Relaxed structures: CsSnClI2

Hydrostatic pressure was applied to CsSnClI2. The atoms and the lattice relaxed at each pressure.

CsSnClI2 (P4/mmm), at 1 GPa, relaxed in PBE (GPAW):
{"group": "P4/mmm", "cell": {"a": 6.24, "c": 5.478}, "sites": [["Cl", "1b", 0, 0, 0.5], ["Cs", "1d", 0.5, 0.5, 0.5], ["I", "2f", 0, 0.5, 0], ["Sn", "1a", 0, 0, 0]]}

CsSnClI2 (P4/mmm), at 2 GPa, relaxed in PBE (GPAW):
{"group": "P4/mmm", "cell": {"a": 6.149, "c": 5.411}, "sites": [["Cl", "1b", 0, 0, 0.5], ["Cs", "1d", 0.5, 0.5, 0.5], ["I", "2f", 0, 0.5, 0], ["Sn", "1a", 0, 0, 0]]}

CsSnClI2 (P4/mmm), at 4 GPa, relaxed in PBE (GPAW):
{"group": "P4/mmm", "cell": {"a": 6.008, "c": 5.304}, "sites": [["Cl", "1b", 0, 0, 0.5], ["Cs", "1d", 0.5, 0.5, 0.5], ["I", "2f", 0, 0.5, 0], ["Sn", "1a", 0, 0, 0]]}
